Computed properties of AuRhIn2 (P4/mmm)

AuRhIn2 was derived from IrRhIn2 (P4/mmm) by replacing Ir by Au.

Structure relaxed by r2SCAN in our DFT code. Relaxed separately: the hybrid HSE06 (our DFT code).

Computing times, on virtual CPUs of a shared Intel Xeon server
Method | k-points | One run
r2SCAN (our DFT code) | 8×8×12 | 69 s on 1 CPU
r2SCAN (VASP) | 8×8×12 | not given
r2SCAN+rVV10+SOC (our DFT code) | 8×8×12 | 2.4 min on 1 CPU
HSE06 (our DFT code) | 7×7×10 | 55 s on 4 CPUs
One run is the wall time to compute the 4-atom cell from scratch, at fixed geometry with those k-points, plus any analysis of its bands, orbitals and charges, which differs between methods.

A machine-learned potential finds that this structure, once disturbed, distorts and gains at least 12 meV per atom. The plasma energy is the unscreened one, from the bands' slopes on the Fermi surface, which was sampled on a fine grid of its own, and not on the k-mesh. It is not the plasmon's energy, which is shifted by transitions between bands. Among metals that have been measured, Drude fits to optical data mostly come within 10% of such values for simple and noble metals. They are up to about 40% lower for transition metals and their compounds, and lower still for strongly correlated ones. The mean over directions is a root mean square. Spin-orbit coupling can matter with Au: in tests on metals with 5d elements, it lowered the plasma energy by 5% typically and 17% at most. The product ρλ of resistivity and mean free path follows from the Fermi surface alone, which was sampled on a fine grid of its own, and not on the k-mesh. It assumes one mean free path λ for all electrons, and gives neither ρ nor λ by itself. The smaller it is, the less resistivity a thin film's or wire's surfaces add. As a guide to real films it is rough: among metals that have been measured, fits to resistivity against thickness match it for some, and are larger for most, at times tenfold. The mean over directions is a harmonic one. Spin-orbit coupling can matter with Au: in tests on W and Pt, it raised ρλ by 10 to 25%. HSE06 tends to make a metal's bands too wide and its moments too large, so a GGA is often nearer to measurement.

The crystal is tetragonal, P4/mmm (No. 123), with a = 4.649 Å, c = 3.328 Å. Its sites are Rh 1a (0, 0, 0); In 2e (0, 1/2, 1/2); Au 1c (1/2, 1/2, 0).

Formation energy (eV/atom): r2SCAN gives −0.264, HSE06 gives −0.337
Volume per atom (Å³): r2SCAN gives 17.98, HSE06 gives 17.91
Drude plasma energy (mean over directions), in eV: r2SCAN gives 6.42
Resistivity times mean free path, ρλ (mean over directions), in 10⁻¹⁶ Ω m²: r2SCAN gives 10.4

It has no band gap in r2SCAN. It has none in HSE06 either.

At 0 K, HSE06 finds no imaginary vibration at the zone centre, though the machine-learned potential SevenNet-0 finds it unstable, with imaginary vibration in a supercell of 64 atoms (down to 27i cm⁻¹).